Relaxed structures: Ti6FeIn2

One point defect at a time was put into Ti6FeIn2: Ti vacancy (13-fold site); Fe-on-In antisite; Ti interstitial. The perfect cell has 27 atoms. Its lattice was held, and the atoms relaxed.

A neutral Ti vacancy (13-fold site) in Ti6FeIn2 (P-62m), 27-atom cell, relaxed in r2SCAN:
{"group": "Amm2", "cell": {"a": 9.373, "b": 13.228, "c": 7.637}, "sites": [["Fe", "2a", 0, 0, 0.9998], ["Fe", "4c", 0.3291, 0, 0.0074], ["In", "4e", 0.5, 0.1668, 0.5043], ["In", "8f", 0.1585, 0.155, 0.497], ["Ti", "2b", 0.5, 0, 0.7651], ["Ti", "4c", 0.1701, 0, 0.7721], ["Ti", "4c", 0.3457, 0, 0.3617], ["Ti", "4d", 0, 0.1865, 0.8218], ["Ti", "4e", 0.5, 0.1226, 0.1157], ["Ti", "8f", 0.1687, 0.1252, 0.1142], ["Ti", "8f", 0.3228, 0.19, 0.8148]]}

A neutral Ti vacancy (13-fold site) in Ti6FeIn2 (P-62m), 27-atom cell, relaxed in PBEsol:
{"group": "Amm2", "cell": {"a": 9.291, "b": 13.123, "c": 7.577}, "sites": [["Fe", "2a", 0, 0, 0.0012], ["Fe", "4c", 0.329, 0, 0.0066], ["In", "4e", 0.5, 0.1665, 0.5037], ["In", "8f", 0.1588, 0.1549, 0.4972], ["Ti", "2b", 0.5, 0, 0.7641], ["Ti", "4c", 0.1689, 0, 0.7717], ["Ti", "4c", 0.3449, 0, 0.3584], ["Ti", "4d", 0, 0.1859, 0.8226], ["Ti", "4e", 0.5, 0.1231, 0.1153], ["Ti", "8f", 0.1683, 0.1258, 0.1151], ["Ti", "8f", 0.3236, 0.1887, 0.8159]]}

A neutral Fe-on-In antisite in Ti6FeIn2 (P-62m), 27-atom cell, relaxed in r2SCAN:
{"group": "P-6", "cell": {"a": 7.637, "c": 9.373}, "sites": [["Fe", "1b", 0, 0, 0.5], ["Fe", "1c", "1/3", "2/3", 0], ["Fe", "2g", 0, 0, 0.169], ["In", "1e", "2/3", "1/3", 0], ["In", "2h", "1/3", "2/3", 0.3442], ["In", "2i", "2/3", "1/3", 0.3145], ["Ti", "3j", 0.2439, 0.2321, 0], ["Ti", "3k", 0.3805, 0.011, 0.5], ["Ti", "6l", 0.0428, 0.4104, 0.1491], ["Ti", "6l", 0.2418, 0.237, 0.334]]}

A neutral Fe-on-In antisite in Ti6FeIn2 (P-62m), 27-atom cell, relaxed in PBEsol:
{"group": "P-6", "cell": {"a": 7.577, "c": 9.291}, "sites": [["Fe", "1b", 0, 0, 0.5], ["Fe", "1c", "1/3", "2/3", 0], ["Fe", "2g", 0, 0, 0.1668], ["In", "1e", "2/3", "1/3", 0], ["In", "2h", "1/3", "2/3", 0.3445], ["In", "2i", "2/3", "1/3", 0.3158], ["Ti", "3j", 0.2461, 0.2348, 0], ["Ti", "3k", 0.3766, 0.0109, 0.5], ["Ti", "6l", 0.0421, 0.4086, 0.1493], ["Ti", "6l", 0.2421, 0.237, 0.3327]]}

A neutral Ti interstitial in Ti6FeIn2 (P-62m), 27-atom cell, relaxed in r2SCAN:
{"group": "Amm2", "cell": {"a": 9.373, "b": 13.228, "c": 7.637}, "sites": [["Fe", "2a", 0, 0, 0.9945], ["Fe", "4c", 0.3452, 0, 0.0278], ["In", "4e", 0.5, 0.1553, 0.5106], ["In", "8f", 0.1658, 0.1596, 0.5027], ["Ti", "2a", 0, 0, 0.3137], ["Ti", "2a", 0, 0, 0.6561], ["Ti", "2b", 0.5, 0, 0.7766], ["Ti", "4c", 0.2174, 0, 0.7779], ["Ti", "4c", 0.3315, 0, 0.3476], ["Ti", "4d", 0, 0.194, 0.8145], ["Ti", "4e", 0.5, 0.1332, 0.1243], ["Ti", "8f", 0.1678, 0.1268, 0.113], ["Ti", "8f", 0.336, 0.1975, 0.8193]]}

A neutral Ti interstitial in Ti6FeIn2 (P-62m), 27-atom cell, relaxed in PBEsol:
{"group": "Amm2", "cell": {"a": 9.291, "b": 13.123, "c": 7.577}, "sites": [["Fe", "2a", 0, 0, 0.9865], ["Fe", "4c", 0.3458, 0, 0.0287], ["In", "4e", 0.5, 0.1554, 0.5113], ["In", "8f", 0.1663, 0.1604, 0.5025], ["Ti", "2a", 0, 0, 0.3124], ["Ti", "2a", 0, 0, 0.647], ["Ti", "2b", 0.5, 0, 0.7761], ["Ti", "4c", 0.2166, 0, 0.7772], ["Ti", "4c", 0.3318, 0, 0.3485], ["Ti", "4d", 0, 0.1917, 0.8154], ["Ti", "4e", 0.5, 0.1335, 0.126], ["Ti", "8f", 0.1673, 0.1264, 0.1134], ["Ti", "8f", 0.3367, 0.1961, 0.8216]]}
